Relaxed structures: In3AlP3Sb

One point defect at a time was put into In3AlP3Sb: P-on-Al antisite; H interstitial. The perfect cell has 32 atoms. Its lattice was held, and the atoms relaxed.

In3AlP3Sb (Cm), relaxed in r2SCAN+rVV10:
{"group": "Cm", "cell": {"a": 15.49, "b": 4.21, "c": 7.251, "beta": 117.37}, "sites": [["Al", "2a", 0.2609, 0.5, 0.1147], ["In", "2a", 0.2488, 0, 0.5651], ["In", "2a", 0.4929, 0.5, 0.661], ["In", "2a", 0.498, 0, 0.16], ["P", "2a", 0.1877, 0.5, 0.3396], ["P", "2a", 0.4333, 0, 0.7641], ["P", "2a", 0.4348, 0.5, 0.2684], ["Sb", "2a", 0.1937, 0, 0.8772]]}

A neutral P-on-Al antisite in In3AlP3Sb (Cm), 32-atom cell, relaxed in r2SCAN:
32
Lattice="-3.3645 -4.2255 6.4511 -3.3645 4.2255 6.4511 -12.1816 -4.2255 -6.504" pbc="T T T"
In -10.254 -4.208 -2.854
In -6.649 -2.113 -2.474
Sb -12.082 -4.342 -0.74
Al -11.867 -2.113 0.743
Al -4.134 -0.051 0.714
P -11.706 -6.338 0.883
In -8.216 -4.154 0.854
In -8.216 -0.071 0.854
P -9.634 -2.113 1.632
P -2.021 -0.089 1.812
P -13.781 -2.113 2.161
P -5.981 -0.029 2.181
P -14.111 -6.338 2.273
In -13.619 -4.243 3.597
In -5.739 2.113 3.607
In -5.817 -2.113 3.674
In -10.081 -2.113 4.171
In -2.366 -0.093 4.369
P -11.33 -4.276 4.736
P -11.33 0.05 4.736
P -3.548 2.113 4.953
P -3.719 -2.113 5.112
Sb -7.715 2.113 5.552
Sb -15.447 -4.109 5.711
Sb -7.741 -2.113 5.678
Al -7.499 0.051 7.165
In -3.951 2.113 7.496
In -4.182 -2.113 7.689
P -12.826 -2.113 7.884
P -5.386 0.089 8.263
P -9.345 0.029 8.632
In -5.731 0.093 10.821

A neutral P-on-Al antisite in In3AlP3Sb (Cm), 32-atom cell, relaxed in PBEsol:
32
Lattice="-3.3483 -4.2082 6.4202 -3.3483 4.2082 6.4202 -12.119 -4.2082 -6.471" pbc="T T T"
In -10.123 -4.215 -2.847
In -6.718 -2.104 -2.286
Sb -12.026 -4.167 -0.829
P -11.848 -6.312 0.685
Al -4.1 -0.027 0.723
Al -11.797 -2.104 0.781
In -8.302 -4.2 0.975
In -8.302 -0.008 0.975
P -9.611 -2.104 1.712
P -1.933 -0.028 1.744
P -13.712 -6.312 2.142
P -13.729 -2.104 2.144
P -5.978 -0.008 2.168
In -13.472 -4.201 3.573
In -5.761 -2.104 3.624
In -5.754 2.104 3.6
In -10.021 -2.104 4.232
In -2.333 -0.023 4.267
P -11.297 -4.211 4.856
P -11.297 0.003 4.856
P -3.574 2.104 4.908
P -3.601 -2.104 4.971
Sb -15.375 -4.25 5.592
Sb -7.65 -2.104 5.641
Sb -7.692 2.104 5.565
Al -7.449 0.027 7.143
In -3.943 2.104 7.441
In -3.975 -2.104 7.522
P -13.031 -2.104 8.008
P -5.281 0.028 8.165
P -9.326 0.008 8.588
In -5.681 0.023 10.687

A neutral P-on-Al antisite in In3AlP3Sb (Cm), 32-atom cell, relaxed in r2SCAN+rVV10:
32
Lattice="-3.3535 -4.2105 6.4284 -3.3535 4.2105 6.4284 -12.1362 -4.2105 -6.4782" pbc="T T T"
In -10.221 -4.192 -2.841
In -6.613 -2.105 -2.487
Sb -12.04 -4.331 -0.727
Al -11.824 -2.105 0.746
Al -4.119 -0.055 0.716
In -8.178 -4.133 0.839
In -8.178 -0.077 0.839
P -11.661 -6.316 0.897
P -9.593 -2.105 1.624
P -2.014 -0.096 1.813
P -13.734 -2.105 2.159
P -5.964 -0.031 2.177
P -14.066 -6.316 2.264
In -13.575 -4.229 3.588
In -5.717 2.105 3.593
In -5.806 -2.105 3.667
In -10.045 -2.105 4.154
In -2.359 -0.1 4.362
P -11.285 -4.266 4.707
P -11.285 0.056 4.707
P -3.531 2.105 4.933
P -3.718 -2.105 5.106
Sb -7.689 2.105 5.529
Sb -15.393 -4.089 5.701
Sb -7.721 -2.105 5.667
Al -7.473 0.055 7.144
In -3.934 2.105 7.467
In -4.182 -2.105 7.671
P -12.766 -2.105 7.838
P -5.367 0.096 8.242
P -9.317 0.031 8.605
In -5.712 0.1 10.791

A neutral H interstitial in In3AlP3Sb (Cm), 32-atom cell, relaxed in r2SCAN:
33
Lattice="-3.3645 -4.2255 6.4511 -3.3645 4.2255 6.4511 -12.1816 -4.2255 -6.504" pbc="T T T"
In -10.134 -4.302 -2.797
In -6.735 -2.113 -2.236
Sb -12.074 -4.216 -0.827
Al -11.676 -6.338 0.655
Al -11.8 -2.113 0.72
Al -4.137 -0.054 0.767
In -8.293 -4.214 1.012
In -16.08 -2.113 1.005
In -8.293 -0.011 1.012
H -14.55 -6.338 1.485
P -9.633 -2.113 1.718
P -1.986 -0.101 1.81
P -13.716 -2.113 2.133
P -5.994 0.005 2.212
P -13.379 -6.338 2.304
In -5.782 -2.113 3.617
In -5.787 2.113 3.646
In -13.498 -4.149 3.654
In -10.032 -2.113 4.254
In -2.322 0.014 4.341
P -11.306 -4.21 4.928
P -3.589 -2.113 4.932
P -11.306 -0.016 4.928
P -3.603 2.113 4.962
Sb -15.439 -4.235 5.624
Sb -7.717 2.113 5.629
Sb -7.642 -2.113 5.711
In -4.648 -2.113 7.238
Al -7.501 0.054 7.219
P -12.934 -2.113 8.158
P -5.35 0.101 8.261
P -9.358 -0.005 8.663
In -5.686 -0.014 10.792

A neutral H interstitial in In3AlP3Sb (Cm), 32-atom cell, relaxed in PBEsol:
33
Lattice="-3.3483 -4.2082 6.4202 -3.3483 4.2082 6.4202 -12.119 -4.2082 -6.471" pbc="T T T"
In -10.088 -4.284 -2.789
In -6.707 -2.104 -2.231
Sb -12.01 -4.195 -0.82
Al -11.611 -6.312 0.653
Al -11.732 -2.104 0.726
Al -4.112 -0.059 0.773
In -8.25 -4.196 1.002
In -15.996 -2.104 0.997
In -8.25 -0.012 1.002
H -14.493 -6.312 1.453
P -9.568 -2.104 1.715
P -1.965 -0.108 1.811
P -13.653 -2.104 2.122
P -5.972 0.003 2.207
P -13.316 -6.312 2.294
In -13.436 -4.132 3.632
In -5.753 -2.104 3.602
In -5.766 2.104 3.624
In -9.978 -2.104 4.235
In -2.311 0.016 4.326
P -11.25 -4.192 4.899
P -3.569 -2.104 4.911
P -11.25 -0.016 4.899
P -3.592 2.104 4.935
Sb -15.358 -4.221 5.6
Sb -7.684 2.104 5.599
Sb -7.6 -2.104 5.693
In -4.642 -2.104 7.204
Al -7.46 0.059 7.193
P -12.854 -2.104 8.122
P -5.313 0.108 8.231
P -9.32 -0.003 8.627
In -5.659 -0.016 10.747

A neutral H interstitial in In3AlP3Sb (Cm), 32-atom cell, relaxed in r2SCAN+rVV10:
33
Lattice="-3.3535 -4.2105 6.4284 -3.3535 4.2105 6.4284 -12.1362 -4.2105 -6.4782" pbc="T T T"
In -10.106 -4.286 -2.791
In -6.714 -2.105 -2.229
Sb -12.031 -4.2 -0.821
Al -11.628 -6.316 0.655
Al -11.751 -2.105 0.721
Al -4.116 -0.055 0.77
In -8.259 -4.198 1.007
In -16.017 -2.105 1.002
In -8.259 -0.013 1.007
H -14.501 -6.316 1.452
P -9.591 -2.105 1.716
P -1.97 -0.104 1.811
P -13.667 -2.105 2.123
P -5.972 0.003 2.206
P -13.34 -6.316 2.289
In -13.46 -4.135 3.638
In -5.767 -2.105 3.611
In -5.774 2.105 3.631
In -9.996 -2.105 4.243
In -2.316 0.014 4.331
P -11.273 -4.195 4.907
P -3.579 -2.105 4.921
P -11.273 -0.015 4.907
P -3.597 2.105 4.943
Sb -15.384 -4.221 5.607
Sb -7.693 2.105 5.61
Sb -7.618 -2.105 5.698
In -4.622 -2.105 7.226
Al -7.47 0.055 7.199
P -12.881 -2.105 8.132
P -5.324 0.104 8.239
P -9.326 -0.003 8.635
In -5.67 -0.014 10.76
